Relaxed structures: HfSeTe

A second layer was laid on a sheet of HfSeTe, in different stackings. The atoms and the in-plane lattice relaxed, and the threefold axis kept the layers from sliding.

A sheet of HfSeTe, relaxed in PBE+D3(BJ) (GPAW):
3
Lattice="3.8177 0 0 -1.9088 3.3062 0 0 0 16.3837" pbc="T T F"
Te 0 0 6.505
Hf 1.909 1.102 8.375
Se 0 2.204 9.873

A sheet of HfSeTe, two layers, parallel, Te over Hf, relaxed in PBE+D3(BJ) (GPAW):
6
Lattice="3.8061 0 0 -1.903 3.2962 0 0 0 22.7358" pbc="T T F"
Te 1.903 1.099 6.398
Hf 0 2.197 8.274
Se 0 0 9.776
Te 0 2.197 12.961
Hf 0 0 14.832
Se 1.903 1.099 16.338

A sheet of HfSeTe, two layers, parallel, Te over Se, relaxed in PBE+D3(BJ) (GPAW):
6
Lattice="3.8087 0 0 -1.9043 3.2984 0 0 0 23.4358" pbc="T T F"
Te 1.904 1.099 6.511
Hf 0 2.199 8.385
Se 0 0 9.884
Te 0 0 13.553
Hf 1.904 1.099 15.422
Se 0 2.199 16.926

A sheet of HfSeTe, two layers, turned 180°, Te over Hf, relaxed in PBE+D3(BJ) (GPAW):
6
Lattice="3.8088 0 0 -1.9044 3.2985 0 0 0 22.7358" pbc="T T F"
Te 1.904 1.1 6.422
Hf 0 2.199 8.293
Se 0 0 9.797
Te 0 2.199 12.942
Hf 1.904 1.1 14.811
Se 0 0 16.315

A sheet of HfSeTe, two layers, turned 180°, Te over Te, relaxed in PBE+D3(BJ) (GPAW):
6
Lattice="3.8056 0 0 -1.9028 3.2958 0 0 0 22.7358" pbc="T T F"
Te 1.903 1.099 6.442
Hf 0 2.197 8.316
Se 0 0 9.82
Te 1.903 1.099 12.918
Hf 0 0 14.789
Se 0 2.197 16.294
